Tetragonal La2Pd2Sn from first principles

The starting structure is a calculated one from the Open Quantum Materials Database.

The geometry is from r2SCAN (our DFT code, 500 eV cutoff) under symmetry constraints. Single-point runs followed with the hybrid HSE06 (our DFT code). Values from PBEsol (our DFT code) and the machine-learned potential SevenNet-l3i5 follow a separate relaxation.

Computing times, on virtual CPUs of a shared AMD EPYC server
Method | k-points | One run
r2SCAN (our DFT code) | 4×4×8 | 60 s on 1 CPU
r2SCAN (VASP) | 4×4×8 | not given
PBEsol (our DFT code) | 4×4×8 | 41 s on 1 CPU
r2SCAN+SOC (our DFT code) | 4×4×8 | 89 s on 2 CPUs
TM (VASP) | 4×4×8 | not given
HSE06 (our DFT code) | 4×4×8 | 68 s on 6 CPUs
SevenNet-l3i5 | n/a | under 1 s on 1 CPU
One run is the wall time to compute the 10-atom cell from scratch, at fixed geometry with those k-points, plus any analysis of its bands, orbitals and charges, which differs between methods.

HSE06 tends to make a metal's bands too wide and its moments too large, so a GGA is often nearer to measurement. The density of states is a broadened average over interpolated bands, and can be 20% or more from the value at the Fermi level itself.

Property | r2SCAN | HSE06 | PBEsol | SevenNet-l3i5
Formation energy (eV/atom) | −0.959 | n/a | −0.902 | −0.923
Volume per atom (Å³) | 24.80 | n/a | 23.80 | 24.95
Bulk modulus (GPa) | n/a | n/a | 85 | 71
Density of states at E_F (states/eV per atom) | 0.60 | 0.51 | 0.68 | n/a
Shear modulus (GPa) | n/a | n/a | 32 | 15
Debye temperature from elasticity (K) | n/a | n/a | 226 | 157
Highest phonon at Γ (cm⁻¹) | n/a | n/a | 153 | 138

It has no band gap in r2SCAN. It has none in HSE06 either.

At 0 K, PBEsol finds no imaginary vibration at the zone centre.

The crystal is tetragonal (P4/mbm). Its primitive cell in extended XYZ format, in Å:
10
Lattice="7.9459 0 0 0 7.9459 0 0 0 3.9278" pbc="T T T"
Pd 2.978 6.951 1.964
Pd 4.968 0.995 1.964
Pd 0.995 2.978 1.964
Pd 6.951 4.968 1.964
Sn 0 0 1.964
Sn 3.973 3.973 1.964
La 1.43 5.403 0
La 6.516 2.543 0
La 2.543 1.43 0
La 5.403 6.516 0